Relaxed structures: CaRhIn4

In CaRhIn4, one In atom in 16 (next to 2 Ca, 8 In and 2 Rh) was replaced by Zn, Sn or Pb. All runs used one cell of 24 atoms, in which the atoms and the lattice relaxed.

CaRhIn4 (Pmma), relaxed in r2SCAN:
{"group": "Pmma", "cell": {"a": 8.688, "b": 4.256, "c": 7.473}, "sites": [["Ca", "2e", 0.25, 0, 0.3997], ["In", "2a", 0, 0, 0], ["In", "2f", 0.25, 0.5, 0.066], ["In", "4j", 0.0649, 0.5, 0.6867], ["Rh", "2e", 0.25, 0, 0.8074]]}

CaRhIn4 (Pmma), relaxed in PBEsol:
{"group": "Pmma", "cell": {"a": 8.647, "b": 4.204, "c": 7.422}, "sites": [["Ca", "2e", 0.25, 0, 0.3994], ["In", "2a", 0, 0, 0], ["In", "2f", 0.25, 0.5, 0.0665], ["In", "4j", 0.0641, 0.5, 0.6855], ["Rh", "2e", 0.25, 0, 0.8064]]}

Zn substituting for In (next to 2 Ca, 8 In and 2 Rh) in CaRhIn4 (Pmma), 1 in 16, relaxed in r2SCAN:
{"group": "Amm2", "cell": {"a": 8.672, "b": 8.403, "c": 14.946}, "sites": [["Ca", "4d", 0, 0.2495, 0.9492], ["Ca", "4e", 0.5, 0.2415, 0.553], ["In", "2a", 0, 0, 0.2821], ["In", "2a", 0, 0, 0.7838], ["In", "2b", 0.5, 0, 0.2165], ["In", "4c", 0.1856, 0, 0.5923], ["In", "4c", 0.1867, 0, 0.0938], ["In", "4c", 0.3107, 0, 0.4047], ["In", "4c", 0.3169, 0, 0.9075], ["In", "8f", 0.2573, 0.2397, 0.7457], ["Rh", "4d", 0, 0.2493, 0.155], ["Rh", "4e", 0.5, 0.2481, 0.3476], ["Zn", "2b", 0.5, 0, 0.7286]]}

Zn substituting for In (next to 2 Ca, 8 In and 2 Rh) in CaRhIn4 (Pmma), 1 in 16, relaxed in PBEsol:
{"group": "Amm2", "cell": {"a": 8.631, "b": 8.293, "c": 14.866}, "sites": [["Ca", "4d", 0, 0.2494, 0.9492], ["Ca", "4e", 0.5, 0.2414, 0.553], ["In", "2a", 0, 0, 0.2826], ["In", "2a", 0, 0, 0.7844], ["In", "2b", 0.5, 0, 0.2161], ["In", "4c", 0.1865, 0, 0.5916], ["In", "4c", 0.1877, 0, 0.0933], ["In", "4c", 0.3095, 0, 0.4051], ["In", "4c", 0.3159, 0, 0.9082], ["In", "8f", 0.2575, 0.2393, 0.7456], ["Rh", "4d", 0, 0.2494, 0.1546], ["Rh", "4e", 0.5, 0.2481, 0.3481], ["Zn", "2b", 0.5, 0, 0.728]]}

Sn substituting for In (next to 2 Ca, 8 In and 2 Rh) in CaRhIn4 (Pmma), 1 in 16, relaxed in r2SCAN:
{"group": "Amm2", "cell": {"a": 8.667, "b": 8.598, "c": 14.864}, "sites": [["Ca", "4d", 0, 0.2484, 0.9492], ["Ca", "4e", 0.5, 0.2498, 0.5507], ["In", "2a", 0, 0, 0.2832], ["In", "2a", 0, 0, 0.7827], ["In", "2b", 0.5, 0, 0.2164], ["In", "4c", 0.1824, 0, 0.5924], ["In", "4c", 0.1847, 0, 0.0936], ["In", "4c", 0.3136, 0, 0.9077], ["In", "4c", 0.3183, 0, 0.4064], ["In", "8f", 0.2469, 0.2474, 0.2514], ["Rh", "4d", 0, 0.2492, 0.6523], ["Rh", "4e", 0.5, 0.2456, 0.8446], ["Sn", "2b", 0.5, 0, 0.7184]]}

Sn substituting for In (next to 2 Ca, 8 In and 2 Rh) in CaRhIn4 (Pmma), 1 in 16, relaxed in PBEsol:
{"group": "Amm2", "cell": {"a": 8.623, "b": 8.502, "c": 14.757}, "sites": [["Ca", "4d", 0, 0.2484, 0.949], ["Ca", "4e", 0.5, 0.2498, 0.5509], ["In", "2a", 0, 0, 0.2835], ["In", "2a", 0, 0, 0.7829], ["In", "2b", 0.5, 0, 0.2161], ["In", "4c", 0.1833, 0, 0.5919], ["In", "4c", 0.1854, 0, 0.0931], ["In", "4c", 0.313, 0, 0.9082], ["In", "4c", 0.3177, 0, 0.4069], ["In", "8f", 0.247, 0.2473, 0.2513], ["Rh", "4d", 0, 0.2493, 0.6518], ["Rh", "4e", 0.5, 0.2459, 0.8452], ["Sn", "2b", 0.5, 0, 0.7182]]}

Pb substituting for In (next to 2 Ca, 8 In and 2 Rh) in CaRhIn4 (Pmma), 1 in 16, relaxed in r2SCAN:
{"group": "Amm2", "cell": {"a": 8.675, "b": 8.631, "c": 14.883}, "sites": [["Ca", "4d", 0, 0.2471, 0.9493], ["Ca", "4e", 0.5, 0.245, 0.0491], ["In", "2a", 0, 0, 0.2836], ["In", "2a", 0, 0, 0.7824], ["In", "2b", 0.5, 0, 0.2173], ["In", "4c", 0.1792, 0, 0.5917], ["In", "4c", 0.1842, 0, 0.0939], ["In", "4c", 0.3138, 0, 0.9066], ["In", "4c", 0.3182, 0, 0.4075], ["In", "8f", 0.2464, 0.2456, 0.2526], ["Pb", "2b", 0.5, 0, 0.7115], ["Rh", "4d", 0, 0.2495, 0.6529], ["Rh", "4e", 0.5, 0.2484, 0.8463]]}

Pb substituting for In (next to 2 Ca, 8 In and 2 Rh) in CaRhIn4 (Pmma), 1 in 16, relaxed in PBEsol:
{"group": "Amm2", "cell": {"a": 8.635, "b": 8.536, "c": 14.777}, "sites": [["Ca", "4d", 0, 0.245, 0.4506], ["Ca", "4e", 0.5, 0.2473, 0.551], ["In", "2a", 0, 0, 0.2829], ["In", "2b", 0.5, 0, 0.2161], ["In", "2b", 0.5, 0, 0.7174], ["In", "4c", 0.1824, 0, 0.0919], ["In", "4c", 0.1867, 0, 0.5929], ["In", "4c", 0.3151, 0, 0.4068], ["In", "4c", 0.32, 0, 0.9088], ["In", "8f", 0.2535, 0.2456, 0.2475], ["Pb", "2a", 0, 0, 0.7883], ["Rh", "4d", 0, 0.2485, 0.6532], ["Rh", "4e", 0.5, 0.2497, 0.8476]]}
